Relaxed structures: SrPdSn3

In SrPdSn3, every Sn atom was replaced by Al, Sb or Pb. Each began in the structure of SrPdSn3, and the atoms and the lattice relaxed within its symmetry.

SrPdSn3 (I4mm), relaxed in r2SCAN (our DFT code):
{"group": "I4mm", "cell": {"a": 4.833, "c": 11.282}, "sites": [["Pd", "2a", 0, 0, 0.6422], ["Sn", "2a", 0, 0, 0.4107], ["Sn", "4b", 0, 0.5, 0.2459], ["Sr", "2a", 0, 0, 0.9962]]}

SrPdSn3 (I4mm), relaxed in PBEsol (our DFT code):
{"group": "I4mm", "cell": {"a": 4.798, "c": 11.18}, "sites": [["Pd", "2a", 0, 0, 0.6424], ["Sn", "2a", 0, 0, 0.4112], ["Sn", "4b", 0, 0.5, 0.2458], ["Sr", "2a", 0, 0, 0.9957]]}

SrPdSn3 (I4mm), relaxed in LDA (GPAW):
{"group": "I4mm", "cell": {"a": 4.754, "c": 11.02}, "sites": [["Pd", "2a", 0, 0, 0.6432], ["Sn", "2a", 0, 0, 0.4112], ["Sn", "4b", 0, 0.5, 0.2458], ["Sr", "2a", 0, 0, 0.995]]}

SrPdSn3 (I4mm), relaxed in r2SCAN+rVV10+SOC (our DFT code):
{"group": "I4mm", "cell": {"a": 4.806, "c": 11.23}, "sites": [["Pd", "2a", 0, 0, 0.642], ["Sn", "2a", 0, 0, 0.4108], ["Sn", "4b", 0, 0.5, 0.2459], ["Sr", "2a", 0, 0, 0.9964]]}

SrPdSn3 (I4mm), relaxed in OFR2 (VASP):
{"group": "I4mm", "cell": {"a": 4.799, "c": 11.186}, "sites": [["Pd", "2a", 0, 0, 0.6424], ["Sn", "2a", 0, 0, 0.4106], ["Sn", "4b", 0, 0.5, 0.246], ["Sr", "2a", 0, 0, 0.9961]]}

SrPdSn3 (I4mm), relaxed in HSE12 (our DFT code):
{"group": "I4mm", "cell": {"a": 4.748, "c": 11.57}, "sites": [["Pd", "2a", 0, 0, 0.6371], ["Sn", "2a", 0, 0, 0.4107], ["Sn", "4b", 0, 0.5, 0.2463], ["Sr", "2a", 0, 0, 0.0005]]}

SrPdSn3 (I4mm), relaxed in HSE06 (our DFT code):
{"group": "I4mm", "cell": {"a": 4.769, "c": 11.534}, "sites": [["Pd", "2a", 0, 0, 0.6382], ["Sn", "2a", 0, 0, 0.4111], ["Sn", "4b", 0, 0.5, 0.2462], ["Sr", "2a", 0, 0, 0.9994]]}

SrPdSn3 (I4mm), relaxed in AM05 (SIESTA):
{"group": "I4mm", "cell": {"a": 4.818, "c": 11.256}, "sites": [["Pd", "2a", 0, 0, 0.6416], ["Sn", "2a", 0, 0, 0.4108], ["Sn", "4b", 0, 0.5, 0.2456], ["Sr", "2a", 0, 0, 0.9973]]}

SrPdAl3 (I4mm), relaxed in PBEsol (our DFT code):
{"group": "I4mm", "cell": {"a": 4.33, "c": 10.939}, "sites": [["Al", "2a", 0, 0, 0.4031], ["Al", "4b", 0, 0.5, 0.2508], ["Pd", "2a", 0, 0, 0.6327], ["Sr", "2a", 0, 0, 0.0036]]}

SrPdAl3 (I4mm), relaxed in r2SCAN+rVV10+SOC (our DFT code):
{"group": "I4mm", "cell": {"a": 4.343, "c": 10.992}, "sites": [["Al", "2a", 0, 0, 0.4016], ["Al", "4b", 0, 0.5, 0.2512], ["Pd", "2a", 0, 0, 0.6324], ["Sr", "2a", 0, 0, 0.0046]]}

SrPdAl3 (I4mm), relaxed in OFR2 (VASP):
{"group": "I4mm", "cell": {"a": 4.339, "c": 10.933}, "sites": [["Al", "2a", 0, 0, 0.4022], ["Al", "4b", 0, 0.5, 0.251], ["Pd", "2a", 0, 0, 0.6328], ["Sr", "2a", 0, 0, 0.0039]]}

SrPdAl3 (I4mm), relaxed in HSE06 (our DFT code):
{"group": "I4mm", "cell": {"a": 4.357, "c": 11.03}, "sites": [["Al", "2a", 0, 0, 0.4016], ["Al", "4b", 0, 0.5, 0.2512], ["Pd", "2a", 0, 0, 0.633], ["Sr", "2a", 0, 0, 0.004]]}

SrPdAl3 (I4mm), relaxed in AM05 (SIESTA):
{"group": "I4mm", "cell": {"a": 4.313, "c": 11.039}, "sites": [["Al", "2a", 0, 0, 0.4017], ["Al", "4b", 0, 0.5, 0.2518], ["Pd", "2a", 0, 0, 0.6306], ["Sr", "2a", 0, 0, 0.0051]]}

SrPdSb3 (I4mm), relaxed in PBEsol (our DFT code):
{"group": "I4mm", "cell": {"a": 5.21, "c": 9.786}, "sites": [["Pd", "2a", 0, 0, 0.6605], ["Sb", "2a", 0, 0, 0.3897], ["Sb", "4b", 0, 0.5, 0.2457], ["Sr", "2a", 0, 0, 0.9994]]}

SrPdSb3 (I4mm), relaxed in r2SCAN+rVV10+SOC (our DFT code):
{"group": "I4mm", "cell": {"a": 5.255, "c": 9.764}, "sites": [["Pd", "2a", 0, 0, 0.6624], ["Sb", "2a", 0, 0, 0.3867], ["Sb", "4b", 0, 0.5, 0.2459], ["Sr", "2a", 0, 0, 0.0002]]}

SrPdSb3 (I4mm), relaxed in OFR2 (VASP):
{"group": "I4mm", "cell": {"a": 5.236, "c": 9.742}, "sites": [["Pd", "2a", 0, 0, 0.6621], ["Sb", "2a", 0, 0, 0.3876], ["Sb", "4b", 0, 0.5, 0.2456], ["Sr", "2a", 0, 0, 0.0001]]}

SrPdSb3 (I4mm), relaxed in HSE06 (our DFT code):
{"group": "I4mm", "cell": {"a": 5.239, "c": 9.893}, "sites": [["Pd", "2a", 0, 0, 0.6622], ["Sb", "2a", 0, 0, 0.386], ["Sb", "4b", 0, 0.5, 0.2467], ["Sr", "2a", 0, 0, 0.9995]]}

SrPdSb3 (I4mm), relaxed in AM05 (SIESTA):
{"group": "I4mm", "cell": {"a": 5.25, "c": 9.804}, "sites": [["Pd", "2a", 0, 0, 0.6619], ["Sb", "2a", 0, 0, 0.3903], ["Sb", "4b", 0, 0.5, 0.2451], ["Sr", "2a", 0, 0, 0.9985]]}

SrPdPb3 (I4mm), relaxed in PBEsol (our DFT code):
{"group": "I4mm", "cell": {"a": 4.965, "c": 11.565}, "sites": [["Pb", "2a", 0, 0, 0.4148], ["Pb", "4b", 0, 0.5, 0.2438], ["Pd", "2a", 0, 0, 0.6436], ["Sr", "2a", 0, 0, 0.9951]]}

SrPdPb3 (I4mm), relaxed in LDA (GPAW):
{"group": "I4mm", "cell": {"a": 4.913, "c": 11.372}, "sites": [["Pb", "2a", 0, 0, 0.4146], ["Pb", "4b", 0, 0.5, 0.2439], ["Pd", "2a", 0, 0, 0.6445], ["Sr", "2a", 0, 0, 0.9942]]}

SrPdPb3 (I4mm), relaxed in r2SCAN+rVV10+SOC (our DFT code):
{"group": "I4mm", "cell": {"a": 5.009, "c": 11.393}, "sites": [["Pb", "2a", 0, 0, 0.4141], ["Pb", "4b", 0, 0.5, 0.2433], ["Pd", "2a", 0, 0, 0.647], ["Sr", "2a", 0, 0, 0.9934]]}

SrPdPb3 (I4mm), relaxed in OFR2 (VASP):
{"group": "I4mm", "cell": {"a": 4.963, "c": 11.564}, "sites": [["Pb", "2a", 0, 0, 0.4146], ["Pb", "4b", 0, 0.5, 0.2441], ["Pd", "2a", 0, 0, 0.6436], ["Sr", "2a", 0, 0, 0.9947]]}

SrPdPb3 (I4mm), relaxed in HSE12 (our DFT code):
{"group": "I4mm", "cell": {"a": 4.939, "c": 11.899}, "sites": [["Pb", "2a", 0, 0, 0.4143], ["Pb", "4b", 0, 0.5, 0.2445], ["Pd", "2a", 0, 0, 0.6389], ["Sr", "2a", 0, 0, 0.9988]]}

SrPdPb3 (I4mm), relaxed in HSE06 (our DFT code):
{"group": "I4mm", "cell": {"a": 4.959, "c": 11.871}, "sites": [["Pb", "2a", 0, 0, 0.4145], ["Pb", "4b", 0, 0.5, 0.2443], ["Pd", "2a", 0, 0, 0.6398], ["Sr", "2a", 0, 0, 0.998]]}

SrPdPb3 (I4mm), relaxed in AM05 (SIESTA):
{"group": "I4mm", "cell": {"a": 4.985, "c": 11.692}, "sites": [["Pb", "2a", 0, 0, 0.414], ["Pb", "4b", 0, 0.5, 0.2439], ["Pd", "2a", 0, 0, 0.6417], ["Sr", "2a", 0, 0, 0.9975]]}

SrPdPb3 (I4mm), held on the lattice of SrPdSn3, relaxed in r2SCAN (our DFT code):
{"group": "I4mm", "cell": {"a": 4.833, "c": 11.281}, "sites": [["Pb", "2a", 0, 0, 0.4134], ["Pb", "4b", 0, 0.5, 0.2446], ["Pd", "2a", 0, 0, 0.6418], ["Sr", "2a", 0, 0, 0.9964]]}

SrPdPb3 (I4mm), held on the lattice of SrPdSn3, relaxed in PBEsol (our DFT code):
{"group": "I4mm", "cell": {"a": 4.798, "c": 11.18}, "sites": [["Pb", "2a", 0, 0, 0.4133], ["Pb", "4b", 0, 0.5, 0.2446], ["Pd", "2a", 0, 0, 0.6419], ["Sr", "2a", 0, 0, 0.9965]]}

SrPdPb3 (I4mm), held on the lattice of SrPdSn3, relaxed in r2SCAN+rVV10+SOC (our DFT code):
{"group": "I4mm", "cell": {"a": 4.806, "c": 11.231}, "sites": [["Pb", "2a", 0, 0, 0.413], ["Pb", "4b", 0, 0.5, 0.2446], ["Pd", "2a", 0, 0, 0.6417], ["Sr", "2a", 0, 0, 0.9971]]}

SrPdPb3 (I4mm), held on the lattice of SrPdSn3, relaxed in OFR2 (VASP):
{"group": "I4mm", "cell": {"a": 4.8, "c": 11.186}, "sites": [["Pb", "2a", 0, 0, 0.413], ["Pb", "4b", 0, 0.5, 0.2448], ["Pd", "2a", 0, 0, 0.6418], ["Sr", "2a", 0, 0, 0.9965]]}

SrPdPb3 (I4mm), held on the lattice of SrPdSn3, relaxed in HSE06 (our DFT code):
{"group": "I4mm", "cell": {"a": 4.769, "c": 11.535}, "sites": [["Pb", "2a", 0, 0, 0.4134], ["Pb", "4b", 0, 0.5, 0.2453], ["Pd", "2a", 0, 0, 0.6369], ["Sr", "2a", 0, 0, 0.0002]]}

SrPdPb3 (I4mm), held on the lattice of SrPdSn3, relaxed in AM05 (SIESTA):
{"group": "I4mm", "cell": {"a": 4.818, "c": 11.256}, "sites": [["Pb", "2a", 0, 0, 0.4127], ["Pb", "4b", 0, 0.5, 0.2447], ["Pd", "2a", 0, 0, 0.6409], ["Sr", "2a", 0, 0, 0.9981]]}
